Relaxed structures: Y2Se3

One point defect at a time was put into a sheet of Y2Se3: Se vacancy (6-fold site); Y vacancy. The perfect cell has 35 atoms. Its lattice was held, and the atoms relaxed.

A neutral Se vacancy (6-fold site) in a sheet of Y2Se3, 35-atom cell, relaxed in PBE (VASP):
34
Lattice="8.3031 7.1907 0 -10.3789 3.5954 0 0 0 19.4709" pbc="T T F"
Se -4.152 4.794 6.492
Se -0.001 4.794 6.501
Se 4.152 4.793 6.501
Se 2.076 8.39 6.501
Se -2.049 1.183 6.55
Se -8.33 4.778 6.55
Se -2.076 8.42 6.55
Y -4.146 2.398 7.861
Y 0 2.43 7.893
Y -6.229 5.986 7.861
Y -2.08 5.997 7.861
Y 2.076 5.992 7.872
Y 6.199 5.975 7.893
Y 0.029 9.571 7.893
Se -6.22 3.592 9.734
Se -2.076 3.604 9.734
Se 2.083 3.6 9.737
Se -4.158 7.186 9.734
Se 0 7.183 9.737
Se 4.144 7.195 9.737
Y -2.105 1.215 11.578
Y -8.275 4.811 11.578
Y -4.152 4.794 11.598
Y 0.004 4.789 11.61
Y 4.153 4.8 11.61
Y -2.075 8.356 11.578
Y 2.07 8.388 11.61
Se 0 2.366 12.921
Se 6.254 6.008 12.921
Se -0.027 9.603 12.921
Se -4.152 2.396 12.97
Se -6.228 5.993 12.97
Se -2.075 5.992 12.97
Se 2.076 5.992 12.979

A neutral Y vacancy in a sheet of Y2Se3, 35-atom cell, spin-polarized, relaxed in PBE (VASP):
34
Lattice="8.3031 7.1907 0 -10.3789 3.5954 0 0 0 19.4709" pbc="T T F"
Se -2.056 1.211 6.518
Se -8.303 4.794 6.538
Se -4.168 4.816 6.517
Se -0.011 4.768 6.517
Se 4.153 4.77 6.518
Se -2.048 8.393 6.517
Se 2.054 8.4 6.518
Y -4.165 2.406 7.868
Y 0.017 2.382 7.936
Y -6.249 5.985 7.936
Y -2.076 5.992 7.865
Y 2.074 5.976 7.868
Y 6.242 5.999 7.868
Y 0.004 9.61 7.936
Se -6.158 3.567 9.732
Se -2.063 3.596 9.748
Se 2.066 3.67 9.732
Se 8.244 7.145 9.732
Se -4.158 7.18 9.748
Se -0.007 7.201 9.748
Se 4.152 7.191 9.731
Y -2.037 1.143 11.571
Y -4.164 4.768 11.575
Y 0.028 4.796 11.575
Y 4.084 4.788 11.571
Y -2.092 8.412 11.575
Y 2.104 8.45 11.571
Se 0.104 2.338 12.911
Se -6.33 5.931 12.911
Se -0.001 9.707 12.911
Se -4.083 2.383 12.974
Se 6.181 5.939 12.974
Se -2.076 5.992 12.962
Se 2.053 6.059 12.974
